Computed properties of VRuSi (P63/mmc)

This crystal was modelled from VCoSi (P63mc) by replacing Co by Ru.

We optimised the atoms and lattice with plane-wave r2SCAN in our DFT code, keeping the symmetry. For comparison we relaxed it with the hybrid HSE06 (our DFT code) and PBEsol (our DFT code).

Computing times, on virtual CPUs of a shared Intel Xeon server
Method | k-points | One run
r2SCAN (our DFT code) | 11×11×7 | 37 s on 1 CPU
r2SCAN (VASP) | 11×11×7 | not given
PBEsol (our DFT code) | 11×11×7 | 40 s on 1 CPU
r2SCAN (our DFT code, second run) | 11×11×7 | 95 s on 1 CPU
TM (VASP) | 11×11×7 | not given
HSE06 (our DFT code) | 9×9×6 | 60 s on 4 CPUs
RPA@r2SCAN (VASP) | n/a | not given
One run is the wall time to compute the 6-atom cell from scratch, at fixed geometry with those k-points, plus any analysis of its bands, orbitals and charges, which differs between methods. The RPA's time for a cell covers about twenty starts of its program, on the primitive cell and several k-meshes, which count as one run.

The cell's proportions changed by 23% as it relaxed. A machine-learned potential finds that this structure, once disturbed, distorts and gains at least 64 meV per atom. HSE06 tends to make a metal's bands too wide and its moments too large, so a GGA is often nearer to measurement. The density of states is a broadened average over interpolated bands, and can be 20% or more from the value at the Fermi level itself.

The crystal is hexagonal (P63/mmc). Its primitive cell in POSCAR format:
VRuSi
1.0
4.2303 0 0
-2.1152 3.6636 0
0 0 4.9971
Si V Ru
2 2 2
Direct
0.3333 0.6667 0.7204
0.6667 0.3333 0.2204
0 0 0.9704
0 0 0.4704
0.3333 0.6667 0.2204
0.6667 0.3333 0.7204

Property | Method and value
Formation energy (eV/atom) | r2SCAN gives −0.526, HSE06 gives −0.626, PBEsol gives −0.539
Volume per atom (Å³) | r2SCAN gives 12.91, HSE06 gives 12.77, PBEsol gives 12.76
Density of states at E_F (states/eV per atom) | r2SCAN gives 0.62, HSE06 gives 0.53, PBEsol gives 0.69

It has no band gap in r2SCAN, and the states at the Fermi level are mainly V d and Ru d. It has none in HSE06 either. The machine-learned potential MACE-MPA-0 has no result, as it relaxes the parent to another structure.

At 0 K, PBEsol finds it unstable, with imaginary vibration at the zone centre (down to 145i cm⁻¹). The RPA's numerical error is about 5 meV per atom in a crystal with a clear gap and 15 in one without, or at times three times that, so it doesn't resolve smaller differences. In RPA@r2SCAN (VASP), at the r2SCAN geometry, this crystal's formation energy from the elements is −0.457 eV/atom.